Mg2Ge3ZnS6 (P2/m)

Mg2Ge3ZnS6 was modelled from Mg2Cd3ZnO6 (P2/m; itself made from Mg2ZnO3 by substitution) by replacing O by S, then replacing Cd by Ge.

Method
Structure relaxed by r2SCAN in the program VASP. Relaxed separately: PBEsol (GPAW) and the machine-learned potential PET-OMAD-S.

Computing times, on virtual CPUs of a shared Intel Xeon server
Method | k-points | One run
r2SCAN (VASP) | 5×8×3 | not given
r2SCAN (GPAW) | 5×8×3 | 4 min on 8 CPUs
PBEsol (GPAW) | 5×8×3 | 2.3 min on 4 CPUs
r2SCAN+D3(BJ) (VASP) | 5×8×3 | not given
HSEsol (VASP) | 3×5×2 | not given
PET-OMAD-S | n/a | under 1 s on 1 CPU
One run is the wall time to compute the 12-atom cell from scratch, at fixed geometry with those k-points, plus any analysis of its bands, orbitals and charges, which differs between methods.

A machine-learned potential finds that this structure, once disturbed, distorts and gains at least 25 meV per atom. The formation energy's elemental references include the S8 molecule. The density of states is a broadened average over interpolated bands, and can be 20% or more from the value at the Fermi level itself.

Properties
Property | Method and value
Formation energy (eV/atom) | r2SCAN gives −0.718, PBEsol gives −0.722, PET-OMAD-S gives −0.717
Volume per atom (Å³) | r2SCAN gives 18.32, PBEsol gives 17.90, PET-OMAD-S gives 17.96
Bulk modulus (GPa) | PET-OMAD-S gives 76
Density of states within 0.4 eV of E_F (states/eV per atom) | r2SCAN gives 0.04, PBEsol gives 0.06

It has no band gap in r2SCAN.

Stability
At 0 K, PET-OMAD-S finds no imaginary vibration in a supercell of 48 atoms.

Structure
The crystal is monoclinic (P2/m). Its primitive cell in POSCAR format:
Mg2Ge3ZnS6
1.0
-0.0199 0 -6.4517
0 -3.7295 0
-9.1352 0 0.0151
S Mg Zn Ge
6 2 1 3
Direct
0.1681 0.5 0.1653
0.3362 0 0.837
0 0 0.5
0.6638 0 0.163
0.8319 0.5 0.8347
0.5 0.5 0.5
0.1673 0.5 0.6666
0.8327 0.5 0.3334
0.5 0.5 0
0.334 0 0.3313
0 0 0
0.666 0 0.6687